Computed properties of Ag2CdGeSe2S2 (C2)

This crystal was derived from Ag2CdGeS4 (I-42m) by replacing 50% of the S by Se in an ordered pattern.

How was it computed?
The geometry is from r2SCAN (our DFT code, 500 eV cutoff) under symmetry constraints. Single-point runs followed with the hybrid HSE06 (VASP). Values from PBEsol (our DFT code) follow a separate relaxation.

Computing times, on virtual CPUs of a shared Intel Xeon server
Method | k-points | One run
r2SCAN (our DFT code) | 7×7×7 | 6 min on 4 CPUs
PBEsol (our DFT code) | 7×7×7 | 3.3 min on 2 CPUs
r2SCAN+D3(BJ) (VASP) | 7×7×7 | not given
TASK (GPAW) | 7×7×7 | not given
ωB97X (VASP) | 3×3×3 | not given
HSE06 (VASP) | 3×3×3 | not given
One run is the wall time to compute the 8-atom cell from scratch, at fixed geometry with those k-points, plus any analysis of its bands, orbitals and charges, which differs between methods. Semilocal runs correct the energies, forces and stresses of ωB97X (VASP) and HSE06 (VASP) for a coarse k-mesh, and a single run's time leaves them out.

The formation energy's elemental references include the S8 molecule. The HSE06 k-mesh is coarse, which can put its gap about 0.05 eV off.

What does the calculation predict?
Property | r2SCAN | HSE06 | PBEsol
Band gap (eV) | 0.65 | 1.28 | 0.13
Formation energy (eV/atom) | −0.410 | n/a | −0.302
Volume per atom (Å³) | 24.59 | n/a | 23.86
Harmonic-mean electron mass (m_e) | 0.112 | n/a | n/a

In r2SCAN the valence edge is mainly Se p, S p and Ag d. ωB97X typically makes a semiconductor's gap 4.2 eV too wide. The hybrid ωB97X in the program VASP disagrees on the band gap, giving 5.53 eV.

What is known of its stability?
At 0 K, r2SCAN finds no imaginary vibration at the zone centre, though the machine-learned potential PET-MAD-S 1.6+D3(BJ) finds a vibration that is very soft or unstable.

Where are the atoms?
data_Ag2CdGeSe2S2
_symmetry_space_group_name_H-M 'C2'
_symmetry_Int_Tables_number 5
_cell_length_a 13.195
_cell_length_b 5.727
_cell_length_c 5.75
_cell_angle_alpha 90
_cell_angle_beta 115.12
_cell_angle_gamma 90
loop_
_atom_site_label
_atom_site_fract_x
_atom_site_fract_y
_atom_site_fract_z
S1 0.1105 0.2719 0.3789
Se1 0.3761 0.224 0.1546
Ge1 0 0.4895 0.5
Ag1 0.2501 0.0112 0.7127
Cd1 0 0.9962 0